Relaxed structures: HfS2

In HfS2, one Hf atom in 9 was replaced by Sn or La. All runs used one cell of 27 atoms, in which the atoms and the lattice relaxed.

Sn substituting for Hf in HfS2 (P-3m1), 1 in 9, relaxed in PBE+D3(BJ) (VASP):
{"group": "R-3m", "cell": {"a": 10.829, "c": 17.316}, "sites": [["Hf", "6c", 0, 0, 0.335], ["Hf", "18f", 0, 0.3347, 0], ["S", "18h", 0.1076, 0.5538, 0.5819], ["S", "18h", 0.1106, 0.2213, 0.2498], ["S", "18h", 0.1106, 0.5553, 0.2492], ["Sn", "3a", 0, 0, 0]]}

La substituting for Hf in HfS2 (P-3m1), 1 in 9, relaxed in PBE+D3(BJ) (VASP):
{"group": "R3m", "cell": {"a": 11.018, "c": 16.758}, "sites": [["Hf", "3a", 0, 0, 0.3306], ["Hf", "3a", 0, 0, 0.6599], ["Hf", "18c", 0.0012, 0.3341, 0.3277], ["La", "3a", 0, 0, 0.0539], ["S", "9b", 0.1058, 0.2116, 0.9238], ["S", "9b", 0.1098, 0.2197, 0.2426], ["S", "9b", 0.111, 0.5555, 0.2413], ["S", "9b", 0.195, 0.39, 0.7573], ["S", "9b", 0.2196, 0.1098, 0.7449], ["S", "9b", 0.2209, 0.1104, 0.4137]]}
